Computed properties of CoRuNi2Cu8 (I4/mmm)

CoRuNi2Cu8 was modelled from RhNiCu4 (P4/mmm) by replacing 50% of the Rh by Ru in an ordered pattern, then replacing Rh by Co.

r2SCAN: meta-GGA DFT (our DFT code), gave the structure
PBEsol: plane-wave DFT (our DFT code), relaxed for itself
MACE-MPA-0: machine-learned potential, relaxed for itself
HLE17: meta-GGA DFT (VASP), at the r2SCAN geometry

Computing times, on virtual CPUs of a shared AMD EPYC server
Method | k-points | One run
r2SCAN (our DFT code) | 8×8×8 | 2.3 min on 2 CPUs
PBEsol (our DFT code) | 8×8×8 | 2 min on 1 CPU
HLE17 (VASP) | 8×8×8 | not given
MACE-MPA-0 | n/a | under 1 s on 1 CPU
One run is the wall time to compute the 12-atom cell from scratch, at fixed geometry with those k-points, plus any analysis of its bands, orbitals and charges, which differs between methods.

r2SCAN tends to overstate a metal's moments. HLE17 is the meta-GGA TPSS with its exchange raised by a quarter and its correlation halved, for band gaps. The density of states is a broadened average over interpolated bands, and can be 20% or more from the value at the Fermi level itself. Bulk CoRuNi2Cu8 was computed with parallel spins. At its relaxed geometry under PBEsol, one antiparallel start ends within 15 meV per magnetic atom, so the true order is left open. That test may not hold for r2SCAN, which finds much larger moments.

The crystal is tetragonal, I4/mmm (No. 139), with a = 3.555 Å, c = 21.773 Å. Its sites are Ni 4d (0, 1/2, 1/4); Cu 8g (0, 1/2, 0.0878), 4e (0, 0, 0.3293), 4e (0, 0, 0.1707); Ru 2b (0, 0, 1/2); Co 2a (0, 0, 0).

Property | r2SCAN | PBEsol | MACE-MPA-0 | HLE17
Formation energy (eV/atom) | 0.094 | 0.103 | 0.102 | n/a
Spin moment per atom (μB) | 0.27 | 0.23 | n/a | 0.27
Volume per atom (Å³) | 11.47 | 11.28 | 11.91 | n/a
Bulk modulus (GPa) | 184 | 194 | 150 | n/a
Density of states within 0.4 eV of E_F (states/eV per atom) | 0.70 | 0.84 | n/a | 0.55
Shear modulus (GPa) | 58 | 70 | 57 | n/a

It has no band gap in r2SCAN.

At 0 K, PBEsol finds no imaginary vibration at the zone centre. In r2SCAN it is unstable against its elements.